Relaxed structures: ScHfCu2

Films of ScHfCu2 with (110) faces were cut to different thicknesses. Each has the bulk's composition, and bare surfaces. The in-plane lattice was held at the bulk's, and all atoms relaxed.

The (110) surface of ScHfCu2 (P4/mmm), 4.5 Å film, relaxed in PBEsol:
8
Lattice="6.4612 0 0 0 4.5173 0 0 0 15.2594" pbc="T T F"
Sc 3.231 0 6.333
Hf 0 0 6.558
Cu 1.687 2.259 6.798
Cu 4.774 2.259 6.798
Cu 1.687 0 8.462
Cu 4.774 0 8.462
Hf 0 2.259 8.702
Sc 3.231 2.259 8.927

The (110) surface of ScHfCu2 (P4/mmm), 6.8 Å film, relaxed in PBEsol:
12
Lattice="6.4612 0 0 0 4.5173 0 0 0 17.5188" pbc="T T F"
Sc 3.231 0 6.357
Hf 0 0 6.711
Cu 1.574 2.259 6.661
Cu 4.887 2.259 6.661
Cu 1.835 0 8.759
Cu 4.626 0 8.759
Hf 0 2.259 8.759
Sc 3.231 2.259 8.759
Hf 0 0 10.808
Cu 1.574 2.259 10.858
Cu 4.887 2.259 10.858
Sc 3.231 0 11.161

The (110) surface of ScHfCu2 (P4/mmm), 9.0 Å film, relaxed in PBEsol:
16
Lattice="6.4612 0 0 0 4.5173 0 0 0 19.7782" pbc="T T F"
Sc 3.231 0 6.328
Hf 0 0 6.585
Cu 1.542 2.259 6.743
Cu 4.92 2.259 6.743
Cu 1.719 0 8.538
Cu 4.743 0 8.538
Sc 3.231 2.259 8.799
Hf 0 2.259 8.857
Hf 0 0 10.922
Sc 3.231 0 10.979
Cu 1.719 2.259 11.24
Cu 4.743 2.259 11.24
Cu 1.542 0 13.035
Cu 4.92 0 13.035
Hf 0 2.259 13.194
Sc 3.231 2.259 13.451

The (110) surface of ScHfCu2 (P4/mmm), 11.3 Å film, relaxed in PBEsol:
20
Lattice="6.4612 0 0 0 4.5173 0 0 0 22.0376" pbc="T T F"
Sc 3.231 0 6.357
Hf 0 0 6.629
Cu 1.544 2.259 6.721
Cu 4.917 2.259 6.721
Cu 1.718 0 8.641
Cu 4.743 0 8.641
Hf 0 2.259 8.839
Sc 3.231 2.259 8.767
Hf 0 0 11.019
Sc 3.231 0 11.019
Cu 1.601 2.259 11.019
Cu 4.861 2.259 11.019
Hf 0 2.259 13.199
Sc 3.231 2.259 13.271
Cu 1.718 0 13.396
Cu 4.743 0 13.396
Cu 1.544 2.259 15.316
Cu 4.917 2.259 15.316
Hf 0 0 15.408
Sc 3.231 0 15.681
